Computed properties of CoRu3Ni2Si3 (I-4m2)

This crystal was derived from CoPt3Ni2Si3 (I-4m2; itself made from NiSi2 by substitution) by replacing Pt by Ru.

How was it computed?
We optimised the atoms and lattice with plane-wave r2SCAN in VASP, keeping the symmetry. For comparison we relaxed it with PBEsol (VASP) and the machine-learned potential SevenNet-l3i5.

Computing times, on virtual CPUs of a shared Intel Xeon server
Method | k-points | One run
r2SCAN (VASP) | 8×8×8 | 5.5 min on 12 CPUs
PBEsol (VASP) | 8×8×8 | 2.3 min on 4 CPUs
SevenNet-l3i5 | n/a | 1 s on 1 CPU
One run is the wall time to compute the 9-atom cell from scratch, at fixed geometry with those k-points, plus any analysis of its bands, orbitals and charges, which differs between methods.

A machine-learned potential finds that this structure, once disturbed, distorts and gains at least 374 meV per atom. r2SCAN tends to overstate a metal's moments. The density of states is a broadened average over interpolated bands, and can be 20% or more from the value at the Fermi level itself. The spins were started parallel, and another order may lie lower.

Where are the atoms?
data_CoRu3Ni2Si3
_symmetry_space_group_name_H-M 'I-4m2'
_symmetry_Int_Tables_number 119
_cell_length_a 3.871
_cell_length_b 3.871
_cell_length_c 16.479
_cell_angle_alpha 90
_cell_angle_beta 90
_cell_angle_gamma 90
loop_
_atom_site_label
_atom_site_fract_x
_atom_site_fract_y
_atom_site_fract_z
Si1 0 0.5 0.25
Si2 0.5 0 0.0852
Co1 0 0 0
Ni1 0 0 0.3346
Ru1 0 0.5 0.0811
Ru2 0.5 0 0.25

What does the calculation predict?
Method | Formation energy (eV/atom) | Spin moment per atom (μB) | Volume per atom (Å³) | Density of states at E_F (states/eV per atom)
r2SCAN | 0.023 | 0.45 | 13.72 | 0.98
PBEsol | 0.008 | 0.19 | 13.48 | 1.09
SevenNet-l3i5 | −0.007 | n/a | 13.68 | n/a

It has no band gap in r2SCAN, and the states at the Fermi level are mainly Ru d and Ni d.

What is known of its stability?
At 0 K, SevenNet-l3i5 finds it unstable against strain. In r2SCAN it is unstable against its elements.